Relaxed structures: TeOF2

In TeOF2, every F atom was replaced by H, Cl or Br. Each began in the structure of TeOF2, and the atoms and the lattice relaxed within its symmetry.

TeOF2 (Pca21), relaxed in r2SCAN+D3(BJ) (our DFT code):
{"group": "Pca2_1", "cell": {"a": 5.836, "b": 7.866, "c": 5.615}, "sites": [["F", "4a", 0.1027, 0.2734, 0.7382], ["F", "4a", 0.165, 0.6034, 0.5729], ["O", "4a", 0.2265, 0.9057, 0.8438], ["Te", "4a", 0.0352, 0.8175, 0.527]]}

TeOH2 (Pca21), relaxed in rVV10 (our DFT code):
{"group": "Pca2_1", "cell": {"a": 4.908, "b": 6.656, "c": 6.583}, "sites": [["H", "4a", 0.1052, 0.3274, 0.7677], ["H", "4a", 0.1445, 0.5444, 0.5486], ["O", "4a", 0.1601, 0.8745, 0.8731], ["Te", "4a", 0.0046, 0.7806, 0.4927]]}

TeOH2 (Pca21), relaxed in vdW-DF2 (VASP):
{"group": "Pca2_1", "cell": {"a": 5.215, "b": 7.108, "c": 6.614}, "sites": [["H", "4a", 0.1078, 0.3184, 0.7736], ["H", "4a", 0.1291, 0.5635, 0.551], ["O", "4a", 0.1775, 0.8718, 0.8649], ["Te", "4a", 0.0121, 0.7865, 0.4925]]}

TeOCl2 (Pca21), relaxed in rVV10 (our DFT code):
{"group": "Pca2_1", "cell": {"a": 6.878, "b": 9.059, "c": 5.782}, "sites": [["Cl", "4a", 0.1134, 0.5953, 0.6166], ["Cl", "4a", 0.1167, 0.2323, 0.6709], ["O", "4a", 0.2233, 0.9061, 0.8532], ["Te", "4a", 0.0604, 0.8475, 0.5413]]}

TeOCl2 (Pca21), relaxed in r2SCAN+D3(BJ) (our DFT code) (doubtful: it relaxed to a cell whose proportions differ from the given one's by over 8%):
{"group": "Pca2_1", "cell": {"a": 7.136, "b": 9.11, "c": 5.549}, "sites": [["Cl", "4a", 0.1051, 0.5978, 0.6161], ["Cl", "4a", 0.1118, 0.2216, 0.6691], ["O", "4a", 0.2309, 0.8948, 0.8497], ["Te", "4a", 0.0658, 0.8456, 0.547]]}

TeOCl2 (Pca21), relaxed in HSE06+D3(BJ) (our DFT code) (doubtful: it relaxed to a cell whose proportions differ from the given one's by over 8%):
{"group": "Pca2_1", "cell": {"a": 7.079, "b": 9.058, "c": 5.5}, "sites": [["Cl", "4a", 0.104, 0.5976, 0.6153], ["Cl", "4a", 0.1129, 0.2217, 0.6698], ["O", "4a", 0.2317, 0.8929, 0.8487], ["Te", "4a", 0.0647, 0.8451, 0.5482]]}

TeOBr2 (Pca21), relaxed in rVV10 (our DFT code):
{"group": "Pca2_1", "cell": {"a": 7.423, "b": 9.343, "c": 5.896}, "sites": [["Br", "4a", 0.1063, 0.5844, 0.6213], ["Br", "4a", 0.1196, 0.2205, 0.6599], ["O", "4a", 0.2258, 0.9003, 0.8557], ["Te", "4a", 0.0745, 0.8502, 0.5451]]}

TeOBr2 (Pca21), relaxed in r2SCAN+D3(BJ) (our DFT code) (doubtful: it relaxed to a cell whose proportions differ from the given one's by over 8%):
{"group": "Pca2_1", "cell": {"a": 7.923, "b": 9.499, "c": 5.555}, "sites": [["Br", "4a", 0.0988, 0.5902, 0.6149], ["Br", "4a", 0.1098, 0.198, 0.6536], ["O", "4a", 0.2359, 0.8867, 0.854], ["Te", "4a", 0.0826, 0.8486, 0.5594]]}

TeOBr2 (Pca21), relaxed in HSE06+D3(BJ) (our DFT code) (doubtful: it relaxed to a cell whose proportions differ from the given one's by over 8%):
{"group": "Pca2_1", "cell": {"a": 7.703, "b": 9.335, "c": 5.518}, "sites": [["Br", "4a", 0.0995, 0.5888, 0.6162], ["Br", "4a", 0.1125, 0.2032, 0.653], ["O", "4a", 0.2363, 0.888, 0.8524], ["Te", "4a", 0.0789, 0.8491, 0.5604]]}
